Relaxed structures: Ag2SiS3

In Ag2SiS3, every S atom was replaced by Se or Te. Each began in the structure of Ag2SiS3, and the atoms and the lattice relaxed within its symmetry.

Ag2SiS3 (C2/c), relaxed in PBEsol:
{"group": "C2/c", "cell": {"a": 11.259, "b": 7.093, "c": 6.274, "beta": 95.35}, "sites": [["Ag", "8f", 0.1631, 0.0276, 0.9958], ["S", "4e", 0, 0.1142, 0.25], ["S", "8f", 0.1248, 0.427, 0.9686], ["Si", "4e", 0, 0.4201, 0.25]]}

Ag2SiS3 (C2/c), relaxed in r2SCAN:
{"group": "C2/c", "cell": {"a": 11.406, "b": 7.127, "c": 6.341, "beta": 95.14}, "sites": [["Ag", "8f", 0.1648, 0.0142, 0.0042], ["S", "4e", 0, 0.1181, 0.25], ["S", "8f", 0.1237, 0.4312, 0.9655], ["Si", "4e", 0, 0.4208, 0.25]]}

Ag2SiSe3 (C2/c), relaxed in PBEsol:
{"group": "C2/c", "cell": {"a": 11.717, "b": 7.508, "c": 6.672, "beta": 95.43}, "sites": [["Ag", "8f", 0.1603, 0.0298, 0.0007], ["Se", "4e", 0, 0.1099, 0.25], ["Se", "8f", 0.1266, 0.4157, 0.9625], ["Si", "4e", 0, 0.4194, 0.25]]}

Ag2SiSe3 (C2/c), relaxed in r2SCAN:
{"group": "C2/c", "cell": {"a": 11.867, "b": 7.503, "c": 6.744, "beta": 95.14}, "sites": [["Ag", "8f", 0.1628, 0.0117, 0.0117], ["Se", "4e", 0, 0.112, 0.25], ["Se", "8f", 0.1259, 0.4209, 0.9593], ["Si", "4e", 0, 0.4198, 0.25]]}

Ag2SiTe3 (C2/c), unstable to distortion according to a learned potential, relaxed in PBEsol:
{"group": "C2/c", "cell": {"a": 12.317, "b": 8.04, "c": 7.59, "beta": 97.44}, "sites": [["Ag", "8f", 0.1438, 0.0623, 0.9944], ["Si", "4e", 0, 0.4239, 0.25], ["Te", "4e", 0, 0.105, 0.25], ["Te", "8f", 0.1344, 0.4175, 0.9725]]}

Ag2SiTe3 (C2/c), unstable to distortion according to a learned potential, relaxed in r2SCAN:
{"group": "C2/c", "cell": {"a": 12.558, "b": 8.055, "c": 7.641, "beta": 97.61}, "sites": [["Ag", "8f", 0.1482, 0.0517, 0.0028], ["Si", "4e", 0, 0.423, 0.25], ["Te", "4e", 0, 0.1061, 0.25], ["Te", "8f", 0.1327, 0.4205, 0.9693]]}

Ag2SiSe3 (C2/c), held on the lattice of Ag2SiS3, relaxed in HSE06:
{"group": "C2/c", "cell": {"a": 11.379, "b": 7.293, "c": 6.358, "beta": 96.01}, "sites": [["Ag", "8f", 0.1683, 0.1299, 0.6167], ["Se", "4e", 0, 0.1075, 0.25], ["Se", "8f", 0.141, 0.4132, 0.9276], ["Si", "4e", 0, 0.4123, 0.25]]}

Ag2SiSe3 (C2/c), held on the lattice of Ag2SiS3, relaxed in PBEsol:
{"group": "C2/c", "cell": {"a": 11.26, "b": 7.093, "c": 6.274, "beta": 95.36}, "sites": [["Ag", "8f", 0.1697, 0.1348, 0.6104], ["Se", "4e", 0, 0.0944, 0.25], ["Se", "8f", 0.1447, 0.4067, 0.9225], ["Si", "4e", 0, 0.4096, 0.25]]}

Ag2SiSe3 (C2/c), held on the lattice of Ag2SiS3, relaxed in r2SCAN:
{"group": "C2/c", "cell": {"a": 11.406, "b": 7.128, "c": 6.341, "beta": 95.14}, "sites": [["Ag", "8f", 0.1705, 0.1313, 0.6101], ["Se", "4e", 0, 0.0992, 0.25], ["Se", "8f", 0.141, 0.4102, 0.9237], ["Si", "4e", 0, 0.4103, 0.25]]}
